Relaxed structures: MgZr2Sn

In MgZr2Sn, every Mg atom was replaced by Al, Zn or Ag. Each began in the structure of MgZr2Sn, and the atoms and the lattice relaxed within its symmetry.

MgZr2Sn (I4/mmm), relaxed in LDA (GPAW):
{"group": "I4/mmm", "cell": {"a": 4.276, "c": 8.914}, "sites": [["Mg", "2a", 0, 0, 0], ["Sn", "2b", 0, 0, 0.5], ["Zr", "4d", 0, 0.5, 0.25]]}

MgZr2Sn (I4/mmm), relaxed in r2SCAN-L (VASP):
{"group": "I4/mmm", "cell": {"a": 4.361, "c": 9.102}, "sites": [["Mg", "2a", 0, 0, 0], ["Sn", "2b", 0, 0, 0.5], ["Zr", "4d", 0, 0.5, 0.25]]}

MgZr2Sn (I4/mmm), relaxed in r2SCAN+SOC (our DFT code):
{"group": "I4/mmm", "cell": {"a": 4.361, "c": 9.11}, "sites": [["Mg", "2a", 0, 0, 0], ["Sn", "2b", 0, 0, 0.5], ["Zr", "4d", 0, 0.5, 0.25]]}

MgZr2Sn (I4/mmm), relaxed in HSE06 (our DFT code):
{"group": "I4/mmm", "cell": {"a": 4.357, "c": 9.063}, "sites": [["Mg", "2a", 0, 0, 0], ["Sn", "2b", 0, 0, 0.5], ["Zr", "4d", 0, 0.5, 0.25]]}

AlZr2Sn (I4/mmm), relaxed in PBEsol (our DFT code):
{"group": "I4/mmm", "cell": {"a": 4.327, "c": 8.578}, "sites": [["Al", "2a", 0, 0, 0], ["Sn", "2b", 0, 0, 0.5], ["Zr", "4d", 0, 0.5, 0.25]]}

AlZr2Sn (I4/mmm), relaxed in LDA (GPAW):
{"group": "I4/mmm", "cell": {"a": 4.287, "c": 8.502}, "sites": [["Al", "2a", 0, 0, 0], ["Sn", "2b", 0, 0, 0.5], ["Zr", "4d", 0, 0.5, 0.25]]}

AlZr2Sn (I4/mmm), relaxed in r2SCAN-L (VASP):
{"group": "I4/mmm", "cell": {"a": 4.362, "c": 8.665}, "sites": [["Al", "2a", 0, 0, 0], ["Sn", "2b", 0, 0, 0.5], ["Zr", "4d", 0, 0.5, 0.25]]}

AlZr2Sn (I4/mmm), relaxed in r2SCAN+SOC (our DFT code):
{"group": "I4/mmm", "cell": {"a": 4.361, "c": 8.668}, "sites": [["Al", "2a", 0, 0, 0], ["Sn", "2b", 0, 0, 0.5], ["Zr", "4d", 0, 0.5, 0.25]]}

AlZr2Sn (I4/mmm), relaxed in HSE06 (our DFT code):
{"group": "I4/mmm", "cell": {"a": 4.349, "c": 8.657}, "sites": [["Al", "2a", 0, 0, 0], ["Sn", "2b", 0, 0, 0.5], ["Zr", "4d", 0, 0.5, 0.25]]}

ZnZr2Sn (I4/mmm), relaxed in PBEsol (our DFT code):
{"group": "I4/mmm", "cell": {"a": 4.317, "c": 8.416}, "sites": [["Sn", "2b", 0, 0, 0.5], ["Zn", "2a", 0, 0, 0], ["Zr", "4d", 0, 0.5, 0.25]]}

ZnZr2Sn (I4/mmm), relaxed in LDA (GPAW):
{"group": "I4/mmm", "cell": {"a": 4.275, "c": 8.312}, "sites": [["Sn", "2b", 0, 0, 0.5], ["Zn", "2a", 0, 0, 0], ["Zr", "4d", 0, 0.5, 0.25]]}

ZnZr2Sn (I4/mmm), relaxed in r2SCAN-L (VASP):
{"group": "I4/mmm", "cell": {"a": 4.363, "c": 8.538}, "sites": [["Sn", "2b", 0, 0, 0.5], ["Zn", "2a", 0, 0, 0], ["Zr", "4d", 0, 0.5, 0.25]]}

ZnZr2Sn (I4/mmm), relaxed in r2SCAN+SOC (our DFT code):
{"group": "I4/mmm", "cell": {"a": 4.354, "c": 8.523}, "sites": [["Sn", "2b", 0, 0, 0.5], ["Zn", "2a", 0, 0, 0], ["Zr", "4d", 0, 0.5, 0.25]]}

ZnZr2Sn (I4/mmm), relaxed in HSE06 (our DFT code):
{"group": "I4/mmm", "cell": {"a": 4.348, "c": 8.547}, "sites": [["Sn", "2b", 0, 0, 0.5], ["Zn", "2a", 0, 0, 0], ["Zr", "4d", 0, 0.5, 0.25]]}

AgZr2Sn (I4/mmm), relaxed in PBEsol (our DFT code):
{"group": "I4/mmm", "cell": {"a": 4.409, "c": 8.311}, "sites": [["Ag", "2a", 0, 0, 0], ["Sn", "2b", 0, 0, 0.5], ["Zr", "4d", 0, 0.5, 0.25]]}

AgZr2Sn (I4/mmm), relaxed in LDA (GPAW):
{"group": "I4/mmm", "cell": {"a": 4.358, "c": 8.245}, "sites": [["Ag", "2a", 0, 0, 0], ["Sn", "2b", 0, 0, 0.5], ["Zr", "4d", 0, 0.5, 0.25]]}

AgZr2Sn (I4/mmm), relaxed in r2SCAN-L (VASP):
{"group": "I4/mmm", "cell": {"a": 4.479, "c": 8.385}, "sites": [["Ag", "2a", 0, 0, 0], ["Sn", "2b", 0, 0, 0.5], ["Zr", "4d", 0, 0.5, 0.25]]}

AgZr2Sn (I4/mmm), relaxed in r2SCAN+SOC (our DFT code):
{"group": "I4/mmm", "cell": {"a": 4.469, "c": 8.353}, "sites": [["Ag", "2a", 0, 0, 0], ["Sn", "2b", 0, 0, 0.5], ["Zr", "4d", 0, 0.5, 0.25]]}

AgZr2Sn (I4/mmm), relaxed in HSE06 (our DFT code):
{"group": "I4/mmm", "cell": {"a": 4.467, "c": 8.334}, "sites": [["Ag", "2a", 0, 0, 0], ["Sn", "2b", 0, 0, 0.5], ["Zr", "4d", 0, 0.5, 0.25]]}

ZnZr2Sn (I4/mmm), held on the lattice of MgZr2Sn, relaxed in r2SCAN (our DFT code):
{"group": "I4/mmm", "cell": {"a": 4.363, "c": 9.109}, "sites": [["Sn", "2b", 0, 0, 0.5], ["Zn", "2a", 0, 0, 0], ["Zr", "4d", 0, 0.5, 0.25]]}

ZnZr2Sn (I4/mmm), held on the lattice of MgZr2Sn, relaxed in PBEsol (our DFT code):
{"group": "I4/mmm", "cell": {"a": 4.321, "c": 9.013}, "sites": [["Sn", "2b", 0, 0, 0.5], ["Zn", "2a", 0, 0, 0], ["Zr", "4d", 0, 0.5, 0.25]]}

ZnZr2Sn (I4/mmm), held on the lattice of MgZr2Sn, relaxed in LDA (GPAW):
{"group": "I4/mmm", "cell": {"a": 4.276, "c": 8.914}, "sites": [["Sn", "2b", 0, 0, 0.5], ["Zn", "2a", 0, 0, 0], ["Zr", "4d", 0, 0.5, 0.25]]}

ZnZr2Sn (I4/mmm), held on the lattice of MgZr2Sn, relaxed in r2SCAN-L (VASP):
{"group": "I4/mmm", "cell": {"a": 4.361, "c": 9.102}, "sites": [["Sn", "2b", 0, 0, 0.5], ["Zn", "2a", 0, 0, 0], ["Zr", "4d", 0, 0.5, 0.25]]}

ZnZr2Sn (I4/mmm), held on the lattice of MgZr2Sn, relaxed in r2SCAN+SOC (our DFT code):
{"group": "I4/mmm", "cell": {"a": 4.361, "c": 9.11}, "sites": [["Sn", "2b", 0, 0, 0.5], ["Zn", "2a", 0, 0, 0], ["Zr", "4d", 0, 0.5, 0.25]]}

ZnZr2Sn (I4/mmm), held on the lattice of MgZr2Sn, relaxed in HSE06 (our DFT code):
{"group": "I4/mmm", "cell": {"a": 4.356, "c": 9.067}, "sites": [["Sn", "2b", 0, 0, 0.5], ["Zn", "2a", 0, 0, 0], ["Zr", "4d", 0, 0.5, 0.25]]}
